MgAu5Cu4 (P4/mmm)

The starting structure is a calculated one from the Alexandria database (agm003642781).

We optimised the atoms and lattice with plane-wave r2SCAN in our DFT code, keeping the symmetry. For comparison we relaxed it with PBEsol (our DFT code) and the machine-learned potential PET-OMat-S.

Computing times, on virtual CPUs of a shared AMD EPYC server
Method | k-points | One run
r2SCAN (our DFT code) | 10×10×2 | 90 s on 1 CPU
r2SCAN (VASP) | 10×10×2 | not given
PBEsol (our DFT code) | 10×10×2 | 64 s on 1 CPU
MS-PBEl (VASP) | 10×10×2 | not given
r2SCAN+SOC (our DFT code) | 10×10×2 | 1.7 min on 2 CPUs
HSE06 (our DFT code) | 10×10×2 | 1.9 min on 8 CPUs
PET-OMat-S | n/a | under 1 s on 1 CPU
One run is the wall time to compute the 10-atom cell from scratch, at fixed geometry with those k-points, plus any analysis of its bands, orbitals and charges, which differs between methods.

The density of states is a broadened average over interpolated bands, and can be 20% or more from the value at the Fermi level itself.

The crystal is tetragonal, P4/mmm (No. 123), with a = 3.203 Å, c = 14.691 Å. Its sites are Mg 1a (0, 0, 0); Cu 2g (0, 0, 0.2104), 2g (0, 0, 0.4029); Au 1d (1/2, 1/2, 1/2), 2h (1/2, 1/2, 0.1105), 2h (1/2, 1/2, 0.3062).

At 0 K, PBEsol finds almost no stiffness against one strain.

Property | r2SCAN | PBEsol | PET-OMat-S
Formation energy (eV/atom) | −0.166 | −0.161 | −0.174
Volume per atom (Å³) | 15.07 | 14.77 | 15.46
Density of states at E_F (states/eV per atom) | 0.29 | 0.31 | n/a
Highest phonon at Γ (cm⁻¹) | n/a | 260 | 242

It has no band gap in r2SCAN. It has none in HSE06 either. The force field EAM has no result, as it relaxes the parent to another structure.